Crystal record: Cr3GeP (P-421m)

The starting structure is that of Cr3GeN (P-42_1m), with N replaced by P.

Method
We optimised the atoms and lattice with plane-wave PBEsol in VASP, keeping the symmetry.

Computing times, on virtual CPUs of a shared Intel Xeon server
Method | k-points | One run
PBEsol (VASP) | 6×6×7 | 4.2 min on 4 CPUs
MS2 (VASP) | 6×6×7 | 9.5 min on 4 CPUs
One run is the wall time to compute the 10-atom cell from scratch, at fixed geometry with those k-points, plus any analysis of its bands, orbitals and charges, which differs between methods.

A machine-learned potential finds that this structure, once disturbed, distorts and gains at least 119 meV per atom. The formation energy's elemental references include orthorhombic P. The density of states is a broadened average over interpolated bands, and can be 20% or more from the value at the Fermi level itself. The spins were started parallel, and another order may lie lower.

Structure
{"space_group": "P-421m (No. 113)", "abc_angstrom": [5.402, 5.402, 4.636], "angles": [90, 90, 90], "sites": [["P", "2a", 0, 0, 0], ["Cr", "4e", 0.3516, 0.1484, 0.1604], ["Cr", "2b", 0, 0, 0.5], ["Ge", "2c", 0, 0.5, 0.3674]]}

Properties
Formation energy (eV/atom): PBEsol gives 0.074
Spin moment per atom (μB): PBEsol gives 0.18
Volume per atom (Å³): PBEsol gives 13.53
Density of states at E_F (states/eV per atom): PBEsol gives 0.61

It has no band gap in PBEsol, and the states at the Fermi level are mainly Cr d. The machine-learned potential MACE-MPA-0 has no result, as it relaxes the crystal to another structure.

Stability
In PBEsol it is unstable against its elements.